Relaxed structures: CsY2TlSe4

A uniaxial stress strained CsY2TlSe4 along [0001]. Positive strain is tensile. Indices refer to the conventional cell of the ordered crystal (P-6m2). The atoms and the rest of the lattice relaxed, so that the only stress is the imposed one.

CsY2TlSe4 (P-6m2), relaxed in optB88-vdW (VASP):
{"group": "P-6m2", "cell": {"a": 4.194, "c": 16.085}, "sites": [["Cs", "1a", 0, 0, 0], ["Se", "2g", 0, 0, 0.358], ["Se", "2h", "1/3", "2/3", 0.1619], ["Tl", "1d", "1/3", "2/3", 0.5], ["Y", "2i", "2/3", "1/3", 0.2601]]}

CsY2TlSe4 (P-6m2), relaxed in MS-B86bl (VASP):
{"group": "P-6m2", "cell": {"a": 4.245, "c": 16.234}, "sites": [["Cs", "1a", 0, 0, 0], ["Se", "2g", 0, 0, 0.3575], ["Se", "2h", "1/3", "2/3", 0.1646], ["Tl", "1d", "1/3", "2/3", 0.5], ["Y", "2i", "2/3", "1/3", 0.2612]]}

CsY2TlSe4 (P-6m2), relaxed in TPSS (VASP):
{"group": "P-6m2", "cell": {"a": 4.204, "c": 16.138}, "sites": [["Cs", "1a", 0, 0, 0], ["Se", "2g", 0, 0, 0.3581], ["Se", "2h", "1/3", "2/3", 0.1628], ["Tl", "1d", "1/3", "2/3", 0.5], ["Y", "2i", "2/3", "1/3", 0.2605]]}

CsY2TlSe4 (P-6m2), -1% uniaxial strain along [0001], relaxed in r2SCAN (our DFT code):
{"group": "P-6m2", "cell": {"a": 4.213, "c": 15.953}, "sites": [["Cs", "1a", 0, 0, 0], ["Se", "2g", 0, 0, 0.3582], ["Se", "2h", "1/3", "2/3", 0.1631], ["Tl", "1d", "1/3", "2/3", 0.5], ["Y", "2i", "2/3", "1/3", 0.2607]]}

CsY2TlSe4 (P-6m2), -1% uniaxial strain along [0001], relaxed in PBEsol (our DFT code):
{"group": "P-6m2", "cell": {"a": 4.153, "c": 15.686}, "sites": [["Cs", "1a", 0, 0, 0], ["Se", "2g", 0, 0, 0.36], ["Se", "2h", "1/3", "2/3", 0.1619], ["Tl", "1d", "1/3", "2/3", 0.5], ["Y", "2i", "2/3", "1/3", 0.2609]]}

CsY2TlSe4 (P-6m2), -1% uniaxial strain along [0001], relaxed in optB88-vdW (VASP):
{"group": "P-6m2", "cell": {"a": 4.206, "c": 15.924}, "sites": [["Cs", "1a", 0, 0, 0], ["Se", "2g", 0, 0, 0.3584], ["Se", "2h", "1/3", "2/3", 0.1618], ["Tl", "1d", "1/3", "2/3", 0.5], ["Y", "2i", "2/3", "1/3", 0.2602]]}

CsY2TlSe4 (P-6m2), -1% uniaxial strain along [0001], relaxed in MS-B86bl (VASP):
{"group": "P-6m2", "cell": {"a": 4.256, "c": 16.071}, "sites": [["Cs", "1a", 0, 0, 0], ["Se", "2g", 0, 0, 0.358], ["Se", "2h", "1/3", "2/3", 0.1646], ["Tl", "1d", "1/3", "2/3", 0.5], ["Y", "2i", "2/3", "1/3", 0.2614]]}

CsY2TlSe4 (P-6m2), -0.5% uniaxial strain along [0001], relaxed in r2SCAN (our DFT code):
{"group": "P-6m2", "cell": {"a": 4.208, "c": 16.034}, "sites": [["Cs", "1a", 0, 0, 0], ["Se", "2g", 0, 0, 0.358], ["Se", "2h", "1/3", "2/3", 0.1631], ["Tl", "1d", "1/3", "2/3", 0.5], ["Y", "2i", "2/3", "1/3", 0.2606]]}

CsY2TlSe4 (P-6m2), -0.5% uniaxial strain along [0001], relaxed in PBEsol (our DFT code):
{"group": "P-6m2", "cell": {"a": 4.147, "c": 15.765}, "sites": [["Cs", "1a", 0, 0, 0], ["Se", "2g", 0, 0, 0.3599], ["Se", "2h", "1/3", "2/3", 0.1619], ["Tl", "1d", "1/3", "2/3", 0.5], ["Y", "2i", "2/3", "1/3", 0.2609]]}

CsY2TlSe4 (P-6m2), -0.5% uniaxial strain along [0001], relaxed in optB88-vdW (VASP):
{"group": "P-6m2", "cell": {"a": 4.2, "c": 16.004}, "sites": [["Cs", "1a", 0, 0, 0], ["Se", "2g", 0, 0, 0.3582], ["Se", "2h", "1/3", "2/3", 0.1618], ["Tl", "1d", "1/3", "2/3", 0.5], ["Y", "2i", "2/3", "1/3", 0.2601]]}

CsY2TlSe4 (P-6m2), -0.5% uniaxial strain along [0001], relaxed in MS-B86bl (VASP):
{"group": "P-6m2", "cell": {"a": 4.25, "c": 16.152}, "sites": [["Cs", "1a", 0, 0, 0], ["Se", "2g", 0, 0, 0.3577], ["Se", "2h", "1/3", "2/3", 0.1646], ["Tl", "1d", "1/3", "2/3", 0.5], ["Y", "2i", "2/3", "1/3", 0.2613]]}

CsY2TlSe4 (P-6m2), +0.5% uniaxial strain along [0001], relaxed in r2SCAN (our DFT code):
{"group": "P-6m2", "cell": {"a": 4.197, "c": 16.195}, "sites": [["Cs", "1a", 0, 0, 0], ["Se", "2g", 0, 0, 0.3576], ["Se", "2h", "1/3", "2/3", 0.1632], ["Tl", "1d", "1/3", "2/3", 0.5], ["Y", "2i", "2/3", "1/3", 0.2605]]}

CsY2TlSe4 (P-6m2), +0.5% uniaxial strain along [0001], relaxed in PBEsol (our DFT code):
{"group": "P-6m2", "cell": {"a": 4.135, "c": 15.923}, "sites": [["Cs", "1a", 0, 0, 0], ["Se", "2g", 0, 0, 0.3596], ["Se", "2h", "1/3", "2/3", 0.162], ["Tl", "1d", "1/3", "2/3", 0.5], ["Y", "2i", "2/3", "1/3", 0.2608]]}

CsY2TlSe4 (P-6m2), +0.5% uniaxial strain along [0001], relaxed in optB88-vdW (VASP):
{"group": "P-6m2", "cell": {"a": 4.188, "c": 16.165}, "sites": [["Cs", "1a", 0, 0, 0], ["Se", "2g", 0, 0, 0.3579], ["Se", "2h", "1/3", "2/3", 0.1619], ["Tl", "1d", "1/3", "2/3", 0.5], ["Y", "2i", "2/3", "1/3", 0.26]]}

CsY2TlSe4 (P-6m2), +0.5% uniaxial strain along [0001], relaxed in MS-B86bl (VASP):
{"group": "P-6m2", "cell": {"a": 4.241, "c": 16.314}, "sites": [["Cs", "1a", 0, 0, 0], ["Se", "2g", 0, 0, 0.3574], ["Se", "2h", "1/3", "2/3", 0.1648], ["Tl", "1d", "1/3", "2/3", 0.5], ["Y", "2i", "2/3", "1/3", 0.2612]]}

CsY2TlSe4 (P-6m2), +1% uniaxial strain along [0001], relaxed in r2SCAN (our DFT code):
{"group": "P-6m2", "cell": {"a": 4.192, "c": 16.276}, "sites": [["Cs", "1a", 0, 0, 0], ["Se", "2g", 0, 0, 0.3574], ["Se", "2h", "1/3", "2/3", 0.1633], ["Tl", "1d", "1/3", "2/3", 0.5], ["Y", "2i", "2/3", "1/3", 0.2604]]}

CsY2TlSe4 (P-6m2), +1% uniaxial strain along [0001], relaxed in PBEsol (our DFT code):
{"group": "P-6m2", "cell": {"a": 4.13, "c": 16.002}, "sites": [["Cs", "1a", 0, 0, 0], ["Se", "2g", 0, 0, 0.3594], ["Se", "2h", "1/3", "2/3", 0.1621], ["Tl", "1d", "1/3", "2/3", 0.5], ["Y", "2i", "2/3", "1/3", 0.2607]]}

CsY2TlSe4 (P-6m2), +1% uniaxial strain along [0001], relaxed in optB88-vdW (VASP):
{"group": "P-6m2", "cell": {"a": 4.183, "c": 16.246}, "sites": [["Cs", "1a", 0, 0, 0], ["Se", "2g", 0, 0, 0.3577], ["Se", "2h", "1/3", "2/3", 0.162], ["Tl", "1d", "1/3", "2/3", 0.5], ["Y", "2i", "2/3", "1/3", 0.2599]]}

CsY2TlSe4 (P-6m2), +1% uniaxial strain along [0001], relaxed in MS-B86bl (VASP):
{"group": "P-6m2", "cell": {"a": 4.236, "c": 16.396}, "sites": [["Cs", "1a", 0, 0, 0], ["Se", "2g", 0, 0, 0.3572], ["Se", "2h", "1/3", "2/3", 0.1649], ["Tl", "1d", "1/3", "2/3", 0.5], ["Y", "2i", "2/3", "1/3", 0.2612]]}

CsY2TlSe4 (P-6m2), +1% uniaxial strain along [0001], relaxed in TPSS (VASP):
{"group": "P-6m2", "cell": {"a": 4.194, "c": 16.299}, "sites": [["Cs", "1a", 0, 0, 0], ["Se", "2g", 0, 0, 0.3577], ["Se", "2h", "1/3", "2/3", 0.163], ["Tl", "1d", "1/3", "2/3", 0.5], ["Y", "2i", "2/3", "1/3", 0.2604]]}

CsY2TlSe4 (P-6m2), +1% uniaxial strain along [0001], other dimensions held, relaxed in r2SCAN (our DFT code):
{"group": "P-6m2", "cell": {"a": 4.202, "c": 16.276}, "sites": [["Cs", "1a", 0, 0, 0], ["Se", "2g", 0, 0, 0.3572], ["Se", "2h", "1/3", "2/3", 0.1635], ["Tl", "1d", "1/3", "2/3", 0.5], ["Y", "2i", "2/3", "1/3", 0.2604]]}

CsY2TlSe4 (P-6m2), +1% uniaxial strain along [0001], other dimensions held, relaxed in PBEsol (our DFT code):
{"group": "P-6m2", "cell": {"a": 4.141, "c": 16.002}, "sites": [["Cs", "1a", 0, 0, 0], ["Se", "2g", 0, 0, 0.3593], ["Se", "2h", "1/3", "2/3", 0.1623], ["Tl", "1d", "1/3", "2/3", 0.5], ["Y", "2i", "2/3", "1/3", 0.2608]]}

CsY2TlSe4 (P-6m2), +1% uniaxial strain along [0001], other dimensions held, relaxed in optB88-vdW (VASP):
{"group": "P-6m2", "cell": {"a": 4.194, "c": 16.246}, "sites": [["Cs", "1a", 0, 0, 0], ["Se", "2g", 0, 0, 0.3575], ["Se", "2h", "1/3", "2/3", 0.1622], ["Tl", "1d", "1/3", "2/3", 0.5], ["Y", "2i", "2/3", "1/3", 0.26]]}

CsY2TlSe4 (P-6m2), +1% uniaxial strain along [0001], other dimensions held, relaxed in MS-B86bl (VASP):
{"group": "P-6m2", "cell": {"a": 4.245, "c": 16.396}, "sites": [["Cs", "1a", 0, 0, 0], ["Se", "2g", 0, 0, 0.357], ["Se", "2h", "1/3", "2/3", 0.1651], ["Tl", "1d", "1/3", "2/3", 0.5], ["Y", "2i", "2/3", "1/3", 0.2612]]}
